Relaxed structures: BaSr3

In BaSr3, every Sr atom was replaced by Ca or Zr. Each began in the structure of BaSr3, and the atoms and the lattice relaxed within its symmetry.

BaSr3 (Fm-3m), relaxed in PBE+SOC (our DFT code):
{"group": "Fm-3m", "cell": {"a": 9.66}, "sites": [["Ba", "4a", 0, 0, 0], ["Sr", "4b", 0, 0, 0.5], ["Sr", "8c", 0.25, 0.25, 0.25]]}

BaSr3 (Fm-3m), relaxed in PBE (SIESTA):
{"group": "Fm-3m", "cell": {"a": 9.461}, "sites": [["Ba", "4a", 0, 0, 0], ["Sr", "4b", 0, 0, 0.5], ["Sr", "8c", 0.25, 0.25, 0.25]]}

BaCa3 (Fm-3m), relaxed in PBEsol (GPAW):
{"group": "Fm-3m", "cell": {"a": 8.9}, "sites": [["Ba", "4a", 0, 0, 0], ["Ca", "4b", 0, 0, 0.5], ["Ca", "8c", 0.25, 0.25, 0.25]]}

BaCa3 (Fm-3m), relaxed in PBE+SOC (our DFT code):
{"group": "Fm-3m", "cell": {"a": 9.046}, "sites": [["Ba", "4a", 0, 0, 0], ["Ca", "4b", 0, 0, 0.5], ["Ca", "8c", 0.25, 0.25, 0.25]]}

BaCa3 (Fm-3m), relaxed in r2SCAN (VASP):
{"group": "Fm-3m", "cell": {"a": 9.107}, "sites": [["Ba", "4a", 0, 0, 0], ["Ca", "4b", 0, 0, 0.5], ["Ca", "8c", 0.25, 0.25, 0.25]]}

BaCa3 (Fm-3m), relaxed in PBE (SIESTA):
{"group": "Fm-3m", "cell": {"a": 8.934}, "sites": [["Ba", "4a", 0, 0, 0], ["Ca", "4b", 0, 0, 0.5], ["Ca", "8c", 0.25, 0.25, 0.25]]}

BaZr3 (Fm-3m), unstable to distortion according to a learned potential, relaxed in PBEsol (GPAW):
{"group": "Fm-3m", "cell": {"a": 7.38}, "sites": [["Ba", "4a", 0, 0, 0], ["Zr", "4b", 0, 0, 0.5], ["Zr", "8c", 0.25, 0.25, 0.25]]}

BaZr3 (Fm-3m), unstable to distortion according to a learned potential, relaxed in PBE+SOC (our DFT code):
{"group": "Fm-3m", "cell": {"a": 7.514}, "sites": [["Ba", "4a", 0, 0, 0], ["Zr", "4b", 0, 0, 0.5], ["Zr", "8c", 0.25, 0.25, 0.25]]}

BaZr3 (Fm-3m), unstable to distortion according to a learned potential, relaxed in PBE (SIESTA):
{"group": "Fm-3m", "cell": {"a": 7.531}, "sites": [["Ba", "4a", 0, 0, 0], ["Zr", "4b", 0, 0, 0.5], ["Zr", "8c", 0.25, 0.25, 0.25]]}

BaCa3 (Fm-3m), held on the lattice of BaSr3, relaxed in PBEsol (GPAW):
{"group": "Fm-3m", "cell": {"a": 9.481}, "sites": [["Ba", "4a", 0, 0, 0], ["Ca", "4b", 0, 0, 0.5], ["Ca", "8c", 0.25, 0.25, 0.25]]}

BaCa3 (Fm-3m), held on the lattice of BaSr3, relaxed in PBE+SOC (our DFT code):
{"group": "Fm-3m", "cell": {"a": 9.66}, "sites": [["Ba", "4a", 0, 0, 0], ["Ca", "4b", 0, 0, 0.5], ["Ca", "8c", 0.25, 0.25, 0.25]]}

BaCa3 (Fm-3m), held on the lattice of BaSr3, relaxed in PBE (SIESTA):
{"group": "Fm-3m", "cell": {"a": 9.461}, "sites": [["Ba", "4a", 0, 0, 0], ["Ca", "4b", 0, 0, 0.5], ["Ca", "8c", 0.25, 0.25, 0.25]]}
